Relaxed structures from a DFT study of N on Te's site in As2Te3 (C2/m)

They can include metastable forms and reference structures, such as a clean host or a free molecule. Learned potentials proposed many of the starting structures, and made any amorphous part.

A periodic cell (As20NTe29, charge -1), relaxed in r2SCAN+rVV10:
50
Lattice="-0.8559 0 9.9521 7.3066 -10.0542 0.0239 7.3066 10.0542 0.0239" pbc="T T T"
N 2.806 -0.003 0.065
Te 5.377 -6.033 0.346
Te 5.379 6.041 0.34
Te 5.489 -2.067 0.377
Te 12.612 0.002 0.433
Te 5.486 2.07 0.377
As 2.947 -1.623 1.191
As 2.945 1.609 1.186
As 10.074 0 1.343
As 10.204 -4.095 1.478
As 10.201 4.097 1.48
Te 7.347 0.001 2.717
Te 7.47 4.143 2.748
Te 7.459 -8.08 2.757
Te 7.476 -4.145 2.754
Te 7.455 8.081 2.754
Te 3.727 -3.944 3.283
Te 3.737 3.948 3.283
Te 10.854 -2.031 3.379
Te 10.853 2.035 3.377
Te 3.683 -0.001 3.51
As 8.581 -6.152 4.214
As 8.38 -2.041 4.178
As 1.152 0 4.239
As 8.379 2.041 4.175
As 8.57 6.152 4.209
As 5.236 -6.011 5.713
As 5.216 6.01 5.699
As 5.256 -1.996 5.841
As 12.632 0.002 5.809
As 5.25 1.998 5.84
Te 10.126 0.006 6.516
Te 10.064 -4.025 6.628
Te 2.759 -2.021 6.61
Te 2.753 2.024 6.61
Te 10.08 4.027 6.627
Te 6.274 -4.056 7.238
Te 6.27 4.062 7.224
Te 6.291 8.028 7.24
Te 6.296 -8.034 7.252
Te 6.256 0.001 7.335
As 3.514 -4.016 8.509
As 3.511 4.012 8.513
As 10.854 -2.029 8.576
As 10.856 2.031 8.581
As 3.459 -0.002 8.87
Te 8.353 -6.142 9.607
Te 8.336 -2.034 9.603
Te 8.339 2.04 9.604
Te 8.355 6.145 9.603

A periodic cell (As20NTe29, charge +1), relaxed in r2SCAN+rVV10:
50
Lattice="-0.8559 0 9.9521 7.3066 -10.0542 0.0239 7.3066 10.0542 0.0239" pbc="T T T"
Te 5.384 -6.194 0.338
Te 5.531 -2.24 0.312
Te 5.404 1.913 0.283
Te 5.467 6.077 0.431
Te 12.7 0.011 0.481
As 10.154 -0.005 1.424
As 9.912 3.831 1.404
As 10.252 -3.894 1.497
As 3.121 -2.297 1.489
As 2.939 2.094 1.593
Te 7.462 -4.093 2.637
Te 7.335 -0.138 2.566
Te 7.401 3.911 2.67
Te 7.571 -7.992 2.871
Te 7.57 8.065 2.972
Te 3.718 -4.106 3.33
Te 3.803 0.02 3.327
Te 10.839 -2.083 3.419
Te 10.715 1.886 3.436
Te 3.8 4.058 3.599
As 8.266 -2.068 4.148
As 8.172 1.881 4.139
As 8.537 -5.96 4.304
As 1.345 0.029 4.322
As 8.719 6.334 4.635
As 5.136 -2.006 5.632
As 5.367 -6.159 5.724
As 5.359 5.919 5.717
As 12.723 -0.081 5.772
As 5.307 1.927 5.777
Te 2.615 -2.038 6.45
Te 10.22 -0.106 6.533
Te 2.772 2.141 6.526
Te 10.188 3.885 6.521
Te 10.219 -4.024 6.716
Te 6.274 -4.018 7.084
Te 6.424 3.964 7.171
Te 6.344 -8.166 7.29
Te 6.379 8.01 7.285
Te 5.898 -0.142 7.354
As 10.947 -2.001 8.53
As 3.709 -4.264 8.634
As 10.948 1.919 8.607
As 3.737 4.19 8.636
As 2.55 0.782 8.832
Te 8.39 -6.16 9.395
Te 8.368 1.875 9.524
Te 8.415 -2.162 9.573
Te 8.421 5.942 9.638
N 1.279 1.829 9.718

A periodic cell (As20NTe29, atomic moments summing to 0.5 μB), relaxed in r2SCAN+rVV10:
50
Lattice="-0.8559 0 9.9521 7.3066 -10.0542 0.0239 7.3066 10.0542 0.0239" pbc="T T T"
Te 12.793 0.002 0.218
Te 5.462 -6.108 0.3
Te 5.539 -2.059 0.342
Te 5.539 2.058 0.343
Te 5.464 6.11 0.305
As 10.218 -3.959 1.356
As 3 -2.128 1.434
As 10.264 0 1.419
As 3.007 2.126 1.442
As 10.22 3.96 1.361
N 14.297 -0.002 1.485
Te 7.505 -8.206 2.671
Te 7.503 8.204 2.676
Te 7.571 -4.082 2.814
Te 7.47 0.002 2.77
Te 7.567 4.082 2.817
Te 3.696 -3.95 3.292
Te 10.996 -2.044 3.314
Te 11.001 2.043 3.312
Te 3.694 3.958 3.291
Te 3.808 0.001 3.601
As 8.513 -1.987 4.231
As 8.514 1.987 4.232
As 1.246 0 4.258
As 8.583 -5.976 4.373
As 8.586 5.974 4.375
As 5.273 -1.941 5.645
As 5.264 1.947 5.638
As 5.265 -5.988 5.678
As 12.554 -0.003 5.699
As 5.266 5.99 5.679
Te 10.078 0 6.459
Te 10.023 -4.063 6.559
Te 10.021 4.063 6.56
Te 2.869 -1.963 6.667
Te 2.864 1.966 6.667
Te 6.282 -8.027 7.148
Te 6.297 4.026 7.149
Te 6.295 -4.026 7.153
Te 6.303 0.005 7.17
Te 6.286 8.028 7.154
As 10.89 -2.221 8.44
As 10.889 2.216 8.437
As 3.649 -3.907 8.489
As 3.648 3.906 8.489
As 3.64 -0.001 8.754
Te 8.435 -6.187 9.618
Te 8.413 -2.035 9.581
Te 8.413 2.034 9.586
Te 8.433 6.184 9.616

A periodic cell (As20NTe29, charge -1), relaxed in r2SCAN+rVV10:
50
Lattice="-0.8559 0 9.9521 7.3066 -10.0542 0.0239 7.3066 10.0542 0.0239" pbc="T T T"
Te 5.359 -5.947 0.386
Te 12.752 -0.003 0.369
Te 5.362 5.947 0.391
Te 5.345 -1.923 0.463
Te 5.351 1.924 0.464
As 10.144 -4.13 1.412
As 10.139 4.13 1.41
As 2.799 -1.665 1.541
As 10.261 -0.005 1.503
As 2.801 1.677 1.532
Te 7.456 -4.006 2.732
N 2.985 -0.002 2.691
Te 7.458 4.003 2.732
Te 7.392 -8.062 2.753
Te 7.543 -0.002 2.771
Te 7.385 8.063 2.754
Te 3.579 -3.891 3.429
Te 10.998 -2.05 3.437
Te 10.999 2.042 3.438
Te 3.572 3.889 3.428
As 1.629 -0.003 3.903
As 8.382 -6.061 4.202
As 8.527 -2.029 4.237
As 8.529 2.024 4.239
As 8.388 6.06 4.196
As 12.506 -0.001 5.747
As 5.342 -5.945 5.797
As 5.381 -1.998 5.824
As 5.392 2 5.833
As 5.353 5.944 5.807
Te 2.879 -1.969 6.546
Te 2.887 1.966 6.542
Te 10.172 -4.105 6.627
Te 10.163 4.102 6.625
Te 10.062 -0.002 6.684
Te 6.305 -8.045 7.174
Te 6.313 8.045 7.179
Te 6.412 -4.002 7.326
Te 6.421 4.003 7.341
Te 6.341 -0.005 7.359
As 3.563 -3.946 8.641
As 10.904 -2.061 8.594
As 3.589 -0.001 8.552
As 10.901 2.062 8.593
As 3.571 3.944 8.641
Te 0.988 0.004 9.451
Te 8.342 -6.096 9.624
Te 8.334 6.091 9.624
Te 8.406 -2.031 9.686
Te 8.404 2.026 9.691

A periodic cell (As20NTe29, charge +1), relaxed in r2SCAN+rVV10:
50
Lattice="-0.8559 0 9.9521 7.3066 -10.0542 0.0239 7.3066 10.0542 0.0239" pbc="T T T"
Te 5.353 1.979 0.28
Te 5.339 5.942 0.339
Te 12.748 -0.025 0.436
Te 5.402 -6.162 0.52
Te 5.29 -2.088 0.476
As 10.032 -3.937 1.21
As 2.878 2.046 1.224
As 10.174 -0.005 1.437
As 2.499 -2.285 1.463
As 10.183 3.874 1.555
Te 7.35 -4.073 2.624
Te 7.398 -0.078 2.609
Te 7.362 3.819 2.743
Te 7.311 7.872 2.744
N 3.534 1.899 3.102
Te 7.452 -8.113 3.229
Te 10.855 -2.206 3.332
Te 3.456 -4.063 3.484
Te 10.856 1.885 3.484
Te 3.621 3.924 3.546
As 2.395 0.782 4.037
As 8.35 -2.084 4.106
As 8.332 1.846 4.234
As 8.214 5.906 4.219
As 8.323 -5.88 4.323
As 5.412 -6.052 5.849
As 5.248 -2.022 5.77
As 5.329 1.901 5.779
As 5.504 6.044 5.797
As 12.757 -0.007 5.853
Te 10.288 -4.012 6.482
Te 2.7 1.879 6.462
Te 10.249 -0.051 6.595
Te 10.215 3.975 6.639
Te 2.782 -2.142 6.701
Te 6.411 -4.005 7.295
Te 6.25 -0.074 7.308
Te 6.291 3.895 7.267
Te 6.392 -8.054 7.357
Te 6.431 8.066 7.374
As 3.521 4.212 8.449
As 11.007 -1.9 8.582
As 10.95 2.027 8.603
As 3.643 -4.06 8.652
As 3.536 -0.257 8.676
Te 8.22 -5.879 9.271
Te 8.394 -1.953 9.525
Te 8.405 1.967 9.646
Te 8.355 5.865 9.65
Te 0.962 -0.132 9.659

A periodic cell (As20NTe29, atomic moments summing to 0.5 μB), relaxed in r2SCAN+rVV10:
50
Lattice="-0.8559 0 9.9521 7.3066 -10.0542 0.0239 7.3066 10.0542 0.0239" pbc="T T T"
Te 5.694 1.938 0.172
Te 5.225 -2.038 0.443
Te 5.419 5.969 0.368
Te 12.65 0.022 0.451
Te 5.355 -6.103 0.574
As 3.246 1.616 1.155
As 2.426 -2.131 1.289
As 10.185 -3.969 1.402
As 10.116 0.068 1.419
As 10.099 3.977 1.56
Te 7.232 3.901 2.615
Te 7.404 -4.004 2.693
Te 7.312 -0.067 2.696
Te 7.206 8.008 2.657
N 3.497 2.155 2.934
Te 7.442 -8.055 3.315
Te 3.304 -3.951 3.405
Te 10.899 -2.076 3.406
Te 10.753 1.998 3.524
Te 3.731 4.101 3.652
As 2.456 0.863 3.817
As 8.055 6.008 4.107
As 8.391 -2.03 4.186
As 8.216 1.961 4.185
As 8.37 -5.803 4.397
As 5.379 1.855 5.741
As 5.054 6.002 5.651
As 5.465 -6.065 5.941
As 5.572 -2.222 5.902
As 12.75 -0.021 5.868
Te 2.798 1.879 6.398
Te 3.03 -2.207 6.521
Te 10.234 -0.02 6.63
Te 10.24 4.016 6.611
Te 9.963 -4.047 6.763
Te 6.2 3.999 7.106
Te 6.412 7.971 7.269
Te 6.417 -8.109 7.391
Te 6.33 -0.095 7.355
Te 6.416 -4.184 7.612
As 3.542 -0.328 8.436
As 10.923 -1.954 8.584
As 10.935 2.01 8.613
As 3.626 4.057 8.603
As 3.638 -4.141 8.702
Te 0.822 -0.318 9.187
Te 8.398 -2.001 9.629
Te 8.382 2.014 9.608
Te 8.293 5.885 9.605
Te 8.458 -6.329 9.849

A periodic cell (As20NTe29, charge -1), relaxed in r2SCAN+rVV10:
50
Lattice="-0.8559 0 9.9521 7.3066 -10.0542 0.0239 7.3066 10.0542 0.0239" pbc="T T T"
Te 5.432 -1.975 0.318
Te 5.43 1.969 0.319
Te 5.459 -6.008 0.392
Te 12.746 -0.001 0.441
Te 5.46 6.006 0.391
As 2.883 -1.987 1.277
As 2.879 1.979 1.275
As 10.192 0 1.385
As 10.258 -4.039 1.473
As 10.255 4.037 1.471
Te 7.436 -8.03 2.685
Te 7.475 -4.028 2.741
Te 7.453 -0.001 2.674
Te 7.47 4.026 2.738
Te 7.434 8.027 2.678
Te 3.662 -4.034 3.434
Te 3.62 -0.003 3.378
Te 3.662 4.029 3.433
Te 10.94 -1.996 3.464
Te 10.938 1.995 3.464
As 1.137 -0.007 4.134
As 8.46 -6.049 4.198
As 8.46 -1.995 4.21
As 8.457 1.994 4.208
As 8.46 6.044 4.193
As 5.324 -5.918 5.825
As 5.313 5.913 5.817
As 5.226 -1.52 5.927
As 12.7 0 5.852
As 5.225 1.521 5.924
Te 2.727 -2.038 6.597
Te 2.724 2.033 6.598
Te 10.156 -4.027 6.662
Te 10.239 0 6.673
Te 10.163 4.026 6.657
N 5.361 0.002 7.049
Te 6.319 -7.98 7.307
Te 6.289 -3.843 7.257
Te 6.283 3.841 7.252
Te 6.313 7.974 7.299
As 3.682 -0.001 8.325
As 3.67 -3.98 8.565
As 10.947 -2.032 8.606
As 10.948 2.032 8.604
As 3.666 3.976 8.567
Te 8.405 -6.02 9.633
Te 8.389 -2.001 9.623
Te 1.051 -0.005 9.589
Te 8.389 1.998 9.619
Te 8.408 6.017 9.631

A periodic cell (As20NTe29, charge +1), relaxed in r2SCAN+rVV10:
50
Lattice="-0.8559 0 9.9521 7.3066 -10.0542 0.0239 7.3066 10.0542 0.0239" pbc="T T T"
Te 5.637 -2.123 0.107
Te 5.4 1.906 0.218
Te 5.388 -6.027 0.343
Te 5.428 6.042 0.323
Te 12.681 0.092 0.417
As 10.164 -3.871 1.287
As 2.703 -1.993 1.257
As 10.133 0.093 1.371
As 2.924 1.912 1.374
As 10.19 4.021 1.442
Te 7.478 -0.054 2.718
Te 7.461 4.011 2.697
Te 7.675 8.081 2.743
Te 7.615 -4.069 2.852
Te 7.655 -7.987 2.984
Te 3.708 -4.087 3.304
Te 11.042 -1.976 3.339
Te 3.84 -0.062 3.266
Te 10.899 1.99 3.374
Te 3.941 4.05 3.488
As 8.598 -2.014 4.24
As 8.41 1.985 4.185
As 8.559 5.989 4.201
As 1.477 0.036 4.343
As 8.69 -6.032 4.462
As 4.913 2.39 5.293
As 5.244 -6.011 5.696
As 5.184 6.19 5.717
As 12.692 0.023 5.755
Te 2.793 -2.115 6.425
Te 2.564 2.08 6.49
Te 10.068 3.959 6.549
As 5.369 -1.667 6.627
Te 10.223 -0.009 6.58
Te 10.045 -3.955 6.653
Te 6.172 4.054 6.981
Te 6.28 -7.981 7.22
Te 6.299 -4.133 7.304
Te 6.343 8.086 7.262
N 5.191 -0.945 8.338
As 3.485 0.057 8.364
As 3.543 -4.088 8.541
As 10.858 2.033 8.534
As 10.994 -1.883 8.581
As 3.592 4.114 8.587
Te 8.299 1.959 9.521
Te 8.402 -1.981 9.572
Te 8.312 5.996 9.572
Te 8.377 -6.053 9.658
Te 0.818 0.061 9.744

A periodic cell (As20NTe29, atomic moments summing to 0.6 μB), relaxed in r2SCAN+rVV10:
50
Lattice="-0.8559 0 9.9521 7.3066 -10.0542 0.0239 7.3066 10.0542 0.0239" pbc="T T T"
Te 5.778 -2.205 0.304
Te 5.373 -6.138 0.396
Te 12.716 0.025 0.447
Te 5.35 6.077 0.366
Te 5.65 2.102 0.454
As 3.067 -2.081 1.232
As 9.986 -3.95 1.387
As 10.12 0.053 1.406
As 3.065 1.907 1.415
As 10.107 4.009 1.509
Te 7.359 -3.937 2.583
Te 7.425 0.057 2.612
Te 7.44 4.072 2.711
Te 7.6 8.051 2.728
Te 7.67 -8.13 2.781
Te 3.768 -4.056 3.294
Te 3.838 -0.077 3.278
Te 10.802 -2 3.435
Te 3.849 4.031 3.359
Te 10.872 2.034 3.458
As 8.286 -1.974 4.124
As 8.338 2.031 4.177
As 1.407 -0.111 4.263
As 8.652 6.218 4.339
As 8.677 -6.272 4.394
As 4.938 2.272 5.419
As 5.192 6.15 5.665
As 5.387 -6.006 5.761
As 12.714 0.025 5.764
Te 2.434 2.18 6.282
Te 2.489 -2.169 6.386
Te 10.235 -0.006 6.543
Te 10.203 3.991 6.614
Te 10.061 -3.955 6.679
As 5.056 -1.624 6.657
Te 6.159 4.045 6.966
Te 6.318 8.039 7.234
Te 6.33 -8.027 7.273
Te 6.321 -4.047 7.341
As 3.945 0.576 8.356
N 4.832 -1.029 8.45
As 3.603 -4.316 8.617
As 10.966 -1.922 8.618
As 10.869 1.924 8.564
As 3.532 4.282 8.551
Te 1.527 -0.009 9.395
Te 8.333 1.943 9.515
Te 8.331 -6.002 9.632
Te 8.392 -1.912 9.561
Te 8.393 5.952 9.606

A periodic cell (As20NTe29, atomic moments summing to 0.5 μB), relaxed in r2SCAN+rVV10:
50
Lattice="-0.8559 0 9.9521 7.3066 -10.0542 0.0239 7.3066 10.0542 0.0239" pbc="T T T"
Te 5.303 1.795 0.19
Te 5.562 -2.166 0.278
Te 5.457 -6.293 0.389
Te 5.393 6.066 0.401
Te 12.693 -0.06 0.496
As 10.089 -3.96 1.357
As 3.158 -2.303 1.432
As 10.139 -0.062 1.446
As 9.967 3.806 1.418
As 2.843 1.837 1.617
Te 7.38 -4.148 2.547
Te 7.314 -0.127 2.554
Te 7.403 3.893 2.59
Te 7.55 -8.122 3.027
Te 7.639 8.086 3.051
Te 3.803 -4.089 3.337
Te 3.68 3.944 3.275
Te 10.734 -2.165 3.401
Te 10.71 1.89 3.475
Te 4.019 -0.121 3.561
As 8.177 -2.14 4.091
As 8.156 1.903 4.117
As 8.529 -6.036 4.303
As 1.47 -0.045 4.517
As 8.797 6.325 4.649
As 5.049 -1.838 5.492
As 5.216 2.008 5.748
As 5.478 -6.122 5.809
As 12.792 -0.079 5.795
As 5.543 5.976 5.772
Te 2.569 -2.075 6.519
Te 10.273 -0.109 6.499
Te 2.639 2.165 6.475
Te 10.339 -4.012 6.564
Te 10.285 3.9 6.589
Te 6.388 -4.045 7.17
Te 5.957 -0.041 7.208
Te 6.386 3.953 7.279
Te 6.383 -8.211 7.37
Te 6.438 8.025 7.359
As 3.664 4.25 8.544
As 10.946 -1.969 8.57
As 10.936 1.907 8.573
As 3.898 -4.308 8.694
As 2.214 0.887 8.985
Te 8.248 -5.885 9.163
Te 8.39 -2.035 9.493
Te 8.369 1.884 9.541
Te 8.528 5.945 9.644
N 1.212 2.214 9.888

A periodic cell (As20NTe29, charge +1), relaxed in HSE06:
50
Lattice="-0.8559 0 9.9521 7.3066 -10.0542 0.0239 7.3066 10.0542 0.0239" pbc="T T T"
Te 5.374 -6.195 0.319
Te 5.516 -2.296 0.341
Te 5.428 1.93 0.283
Te 5.479 6.084 0.422
Te 12.687 0.041 0.476
As 10.177 0.018 1.412
As 9.871 3.816 1.404
As 10.301 -3.864 1.488
As 3.101 -2.341 1.476
As 2.99 2.109 1.571
Te 7.341 -0.177 2.542
Te 7.493 -4.102 2.642
Te 7.402 3.857 2.617
Te 7.6 -7.965 2.861
Te 7.587 8.097 3.019
Te 3.675 -4.107 3.338
Te 3.776 0.027 3.289
Te 10.838 -2.084 3.413
Te 10.673 1.856 3.445
Te 3.819 4.077 3.641
As 8.282 -2.07 4.125
As 8.138 1.836 4.092
As 8.565 -5.949 4.297
As 1.347 0.084 4.299
As 8.747 6.411 4.699
As 5.132 -2.044 5.636
As 5.323 5.903 5.704
As 5.361 -6.155 5.755
As 12.72 -0.074 5.789
As 5.245 1.911 5.772
Te 2.626 -2.029 6.431
Te 10.236 -0.135 6.543
Te 2.756 2.175 6.524
Te 10.192 3.884 6.52
Te 10.217 -4.019 6.747
Te 6.236 -4.015 7.117
Te 6.395 3.942 7.122
Te 6.374 8.003 7.25
Te 6.339 -8.151 7.294
Te 5.725 -0.171 7.411
As 10.944 -1.984 8.514
As 10.958 1.938 8.62
As 3.745 4.223 8.648
As 3.693 -4.279 8.652
As 2.625 0.807 8.815
Te 8.436 -6.181 9.392
Te 8.388 1.868 9.535
Te 8.448 -2.164 9.579
N 1.362 1.838 9.726
Te 8.42 5.909 9.659

A periodic cell (As20NTe29, charge -1), relaxed in HSE06:
50
Lattice="-0.8559 0 9.9521 7.3066 -10.0542 0.0239 7.3066 10.0542 0.0239" pbc="T T T"
N 2.865 -0.004 0.091
Te 5.355 -6.036 0.332
Te 5.496 -2.058 0.349
Te 5.491 2.062 0.345
Te 5.352 6.038 0.327
Te 12.564 0.002 0.409
As 2.991 -1.6 1.188
As 2.989 1.587 1.187
As 10.048 0 1.326
As 10.225 -4.113 1.497
As 10.227 4.112 1.496
Te 7.499 -4.133 2.745
Te 7.372 0.002 2.724
Te 7.496 4.136 2.737
Te 7.493 -8.081 2.762
Te 7.495 8.083 2.756
Te 3.73 -3.955 3.273
Te 3.734 3.959 3.277
Te 10.865 -2.035 3.368
Te 10.862 2.04 3.369
Te 3.689 -0.001 3.517
As 8.587 -6.138 4.2
As 8.41 -2.039 4.163
As 1.173 -0.001 4.236
As 8.406 2.041 4.16
As 8.581 6.137 4.194
As 5.201 -6.016 5.727
As 5.19 6.02 5.718
As 5.236 -1.997 5.848
As 12.612 0.002 5.825
As 5.227 2 5.844
Te 10.13 0.005 6.523
Te 10.048 -4.028 6.646
Te 2.759 -2.031 6.602
Te 2.75 2.034 6.6
Te 10.056 4.032 6.649
Te 6.241 -4.059 7.226
Te 6.235 4.062 7.215
Te 6.263 -8.017 7.256
Te 6.227 0.003 7.337
Te 6.26 8.018 7.252
As 3.465 -4.038 8.48
As 3.459 4.033 8.479
As 10.832 -2.026 8.602
As 10.834 2.026 8.606
As 3.522 -0.003 8.89
Te 8.368 -6.148 9.628
Te 8.347 -2.035 9.623
Te 8.348 2.037 9.623
Te 8.371 6.153 9.624

A periodic cell (As20NTe29, net moment 1 μB), relaxed in HSE06:
50
Lattice="-0.8559 0 9.9521 7.3066 -10.0542 0.0239 7.3066 10.0542 0.0239" pbc="T T T"
Te 12.811 0.001 0.224
Te 5.446 -6.119 0.299
Te 5.53 -2.064 0.33
Te 5.531 2.063 0.33
Te 5.446 6.121 0.301
As 10.231 -3.94 1.37
As 3.009 -2.143 1.417
As 10.317 0.001 1.43
As 3.016 2.142 1.422
As 10.233 3.938 1.37
N 14.283 -0.002 1.513
Te 7.514 -8.238 2.649
Te 7.515 8.233 2.653
Te 7.591 -4.052 2.816
Te 7.488 0.002 2.796
Te 7.591 4.052 2.82
Te 3.683 -3.932 3.282
Te 11.002 -2.046 3.321
Te 11.005 2.047 3.32
Te 3.681 3.936 3.287
Te 3.803 0.001 3.619
As 8.537 -1.973 4.233
As 1.26 0 4.242
As 8.54 1.972 4.235
As 8.585 -5.972 4.333
As 8.588 5.971 4.338
As 5.233 -1.941 5.644
As 5.226 1.945 5.64
As 5.24 -5.98 5.684
As 12.525 -0.001 5.697
As 5.243 5.984 5.688
Te 10.073 0.002 6.46
Te 10.027 -4.063 6.583
Te 10.025 4.063 6.583
Te 2.857 -1.982 6.678
Te 2.854 1.986 6.679
Te 6.251 -8.012 7.121
Te 6.27 -4.024 7.143
Te 6.269 4.023 7.142
Te 6.254 8.016 7.127
Te 6.257 0.004 7.163
As 10.892 -2.242 8.443
As 10.892 2.24 8.44
As 3.645 -3.898 8.487
As 3.644 3.896 8.487
As 3.667 -0.002 8.755
Te 8.461 -6.177 9.632
Te 8.452 -2.03 9.607
Te 8.451 2.028 9.607
Te 8.46 6.175 9.629

A periodic cell (As20NTe29, net moment 1 μB), relaxed in HSE06:
50
Lattice="-0.8559 0 9.9521 7.3066 -10.0542 0.0239 7.3066 10.0542 0.0239" pbc="T T T"
Te 5.287 1.827 0.185
Te 5.552 -2.209 0.29
Te 5.455 -6.297 0.373
Te 5.363 6.067 0.389
Te 12.653 -0.06 0.481
As 10.107 -3.94 1.342
As 3.165 -2.337 1.434
As 10.141 -0.041 1.435
As 9.957 3.807 1.419
As 2.868 1.828 1.603
Te 7.391 -4.165 2.546
Te 7.321 -0.148 2.55
Te 7.423 3.848 2.553
Te 7.574 -8.139 3.033
Te 7.664 8.104 3.097
Te 3.663 3.935 3.249
Te 3.776 -4.092 3.343
Te 10.719 -2.167 3.373
Te 10.706 1.863 3.458
Te 3.99 -0.126 3.585
As 8.186 -2.153 4.07
As 8.167 1.875 4.089
As 8.537 -6.028 4.273
As 1.466 -0.013 4.523
As 8.819 6.355 4.688
As 5.039 -1.808 5.492
As 5.489 -6.133 5.846
As 12.778 -0.081 5.817
As 5.214 2.031 5.766
As 5.507 5.966 5.782
Te 2.611 -2.091 6.528
Te 10.281 -0.118 6.507
Te 2.66 2.196 6.474
Te 10.312 -4.007 6.559
Te 10.299 3.88 6.586
Te 6.372 -4.048 7.192
Te 5.894 -0.025 7.237
Te 6.37 3.962 7.283
Te 6.416 7.997 7.337
Te 6.389 -8.209 7.37
As 3.63 4.279 8.527
As 10.929 -1.954 8.56
As 10.944 1.923 8.578
As 3.911 -4.316 8.695
As 2.24 0.923 8.971
Te 8.268 -5.897 9.179
Te 8.406 -2.034 9.495
Te 8.402 1.901 9.545
Te 8.552 5.931 9.665
N 1.24 2.227 9.892

A periodic cell (As20NTe29, charge +1), relaxed in DD-RSH-CAM:
50
Lattice="-0.8559 0 9.9521 7.3066 -10.0542 0.0239 7.3066 10.0542 0.0239" pbc="T T T"
Te 5.368 -6.21 0.33
Te 5.557 -2.267 0.338
Te 5.426 1.929 0.275
Te 5.483 6.081 0.419
Te 12.679 0.024 0.478
As 10.147 -0.001 1.419
As 9.908 3.826 1.403
As 10.273 -3.895 1.49
As 3.126 -2.32 1.494
As 2.964 2.091 1.578
Te 7.327 -0.15 2.541
Te 7.48 -4.095 2.616
Te 7.387 3.905 2.628
Te 7.6 -7.984 2.88
Te 7.607 8.071 2.988
Te 3.72 -4.114 3.341
Te 3.817 0.007 3.33
Te 10.83 -2.089 3.418
Te 10.686 1.88 3.454
Te 3.821 4.067 3.613
As 8.265 -2.065 4.132
As 8.136 1.881 4.103
As 8.553 -5.948 4.305
As 1.367 0.04 4.329
As 8.74 6.344 4.672
As 5.122 -2.022 5.621
As 5.332 5.904 5.701
As 5.376 -6.142 5.754
As 12.732 -0.071 5.785
As 5.262 1.915 5.764
Te 2.606 -2.051 6.433
Te 10.236 -0.12 6.522
Te 2.749 2.175 6.515
Te 10.192 3.901 6.524
Te 10.201 -4.023 6.728
Te 6.252 -3.998 7.115
Te 6.402 3.946 7.142
Te 6.347 -8.145 7.306
Te 6.376 7.988 7.267
Te 5.729 -0.161 7.413
As 10.959 -1.996 8.527
As 3.705 -4.269 8.644
As 10.941 1.918 8.6
As 3.755 4.205 8.628
As 2.585 0.809 8.826
Te 8.419 -6.171 9.381
Te 8.371 1.868 9.532
Te 8.434 -2.16 9.577
N 1.334 1.844 9.733
Te 8.423 5.938 9.653

A periodic cell (As20NTe29, charge -1), relaxed in DD-RSH-CAM:
50
Lattice="-0.8559 0 9.9521 7.3066 -10.0542 0.0239 7.3066 10.0542 0.0239" pbc="T T T"
N 2.86 -0.004 0.099
Te 5.367 -6.037 0.329
Te 5.513 -2.062 0.35
Te 5.508 2.065 0.346
Te 5.365 6.039 0.323
Te 12.574 0.002 0.417
As 2.987 -1.598 1.19
As 2.984 1.586 1.189
As 10.041 0.001 1.344
As 10.202 -4.1 1.482
As 10.203 4.101 1.48
Te 7.364 0.002 2.729
Te 7.503 4.144 2.744
Te 7.507 8.086 2.748
Te 7.507 -8.084 2.754
Te 7.507 -4.141 2.752
Te 3.761 -3.956 3.279
Te 3.768 3.96 3.283
Te 10.866 -2.029 3.368
Te 10.864 2.034 3.369
Te 3.71 -0.002 3.523
As 8.612 -6.154 4.213
As 8.404 -2.042 4.182
As 1.18 -0.001 4.245
As 8.399 2.043 4.177
As 8.604 6.152 4.206
As 5.187 -6.006 5.698
As 5.173 6.008 5.688
As 5.221 -1.987 5.839
As 12.628 0.002 5.816
As 5.211 1.991 5.835
Te 10.131 0.004 6.517
Te 10.031 -4.026 6.639
Te 2.734 -2.029 6.605
Te 2.725 2.03 6.604
Te 10.042 4.03 6.642
Te 6.227 -4.056 7.219
Te 6.22 4.059 7.207
Te 6.263 -8.012 7.256
Te 6.215 0.004 7.346
Te 6.259 8.011 7.251
As 3.486 -4.034 8.496
As 3.481 4.032 8.494
As 10.847 -2.023 8.59
As 10.848 2.025 8.594
As 3.504 -0.003 8.889
Te 8.354 -6.156 9.631
Te 8.337 -2.044 9.619
Te 8.338 2.046 9.619
Te 8.356 6.16 9.627

A periodic cell (As20NTe29, net moment 1 μB), relaxed in DD-RSH-CAM:
50
Lattice="-0.8559 0 9.9521 7.3066 -10.0542 0.0239 7.3066 10.0542 0.0239" pbc="T T T"
Te 12.847 0.001 0.222
Te 5.47 -6.106 0.292
Te 5.607 -2.096 0.328
Te 5.609 2.096 0.327
Te 5.47 6.109 0.294
As 3.053 -2.142 1.344
As 3.06 2.143 1.348
As 10.213 -3.961 1.391
As 10.334 0.001 1.437
As 10.215 3.957 1.388
N 14.267 -0.004 1.574
Te 7.548 -8.255 2.668
Te 7.55 8.246 2.673
Te 7.659 -4.045 2.868
Te 7.535 0.002 2.927
Te 7.66 4.044 2.871
Te 3.749 -3.914 3.279
Te 11.095 -2.051 3.327
Te 11.099 2.053 3.325
Te 3.747 3.918 3.283
Te 3.868 0.001 3.637
As 8.658 -1.952 4.348
As 1.292 -0.001 4.277
As 8.661 1.953 4.349
As 8.641 -6.006 4.35
As 8.645 6.004 4.355
As 5.073 -1.906 5.545
As 5.067 1.909 5.54
As 5.174 -5.957 5.6
As 12.339 -0.001 5.589
As 5.177 5.963 5.609
Te 9.895 0.001 6.504
Te 9.976 -4.094 6.61
Te 9.975 4.093 6.608
Te 2.763 -1.975 6.742
Te 2.759 1.979 6.742
Te 6.172 -8.038 6.999
Te 6.174 8.044 7.009
Te 6.214 -4.03 7.089
Te 6.143 0.005 7.127
Te 6.211 4.029 7.091
As 3.696 -3.929 8.471
As 10.897 -2.267 8.46
As 10.9 2.265 8.458
As 3.694 3.928 8.471
As 3.753 -0.003 8.752
Te 8.457 -6.17 9.642
Te 8.443 -2.036 9.645
Te 8.442 2.035 9.643
Te 8.458 6.169 9.638
